Orthorhombic Cs2TeBr3Cl3 from first principles

This crystal was derived from Rb2TeCl6 (Fm-3m) by replacing Rb by Cs, then replacing 50% of the Cl by Br in an ordered pattern.

The geometry is from PBEsol (VASP, 450 eV cutoff) under symmetry constraints. Single-point runs followed with the hybrid HSE06@PBE (GPAW). Values from the machine-learned potential PET-OMAD-S follow a separate relaxation.

Computing times, on virtual CPUs of a shared server
Method | k-points | One run
PBEsol (VASP) | 5×5×5 | not given
r2SCAN (GPAW) | 5×5×5 | 9.8 min on 4 CPUs
HSE06@PBE (GPAW) | 3×3×3 | 2.7 min on 4 CPUs
PET-OMAD-S | n/a | under 1 s on 1 CPU
One run is the wall time to compute the 9-atom cell from scratch, at fixed geometry with those k-points, plus any analysis of its bands, orbitals and charges, which differs between methods.

The HSE06@PBE k-mesh misses a band edge, which was reached by a step of 0.34 eV along the PBEsol bands. Spin-orbit coupling is left out of the properties listed below, though the crystal holds Te. The formation energy's elemental references include the Br2 molecule.

The crystal is orthorhombic (Fmm2). Its primitive cell in POSCAR format:
Cs2TeBr3Cl3
1.0
-3.7469 -3.7469 5.3604
-3.7849 3.7849 5.3604
-7.5317 0.038 0
Cl Br Cs Te
3 3 2 1
Direct
0.7649 0.76 0.2351
0.24 0.2351 0.76
0.2396 0.7604 0.7604
0.7458 0.2542 0.7435
0.2565 0.7435 0.2542
0.749 0.251 0.251
0.7514 0.7486 0.7486
0.2514 0.2486 0.2486
0.0016 0.9984 0.9984

Band gap (eV): PBEsol gives 2.10, HSE06@PBE gives 2.84
Formation energy (eV/atom): PBEsol gives −1.319, PET-OMAD-S gives −1.299
Volume per atom (Å³): PBEsol gives 33.79, PET-OMAD-S gives 33.87
Mean static permittivity: PBEsol gives 8.2

In PBEsol the gap is indirect; the valence edge is mainly Br p and Cl p; the conduction edge is mainly Te p and Br p.

At 0 K, PBEsol finds no imaginary vibration at the zone centre. Its PBEsol energy of mixing from Cs2TeCl6 and Cs2TeBr6 in the Fm-3m structure is +4 meV/atom.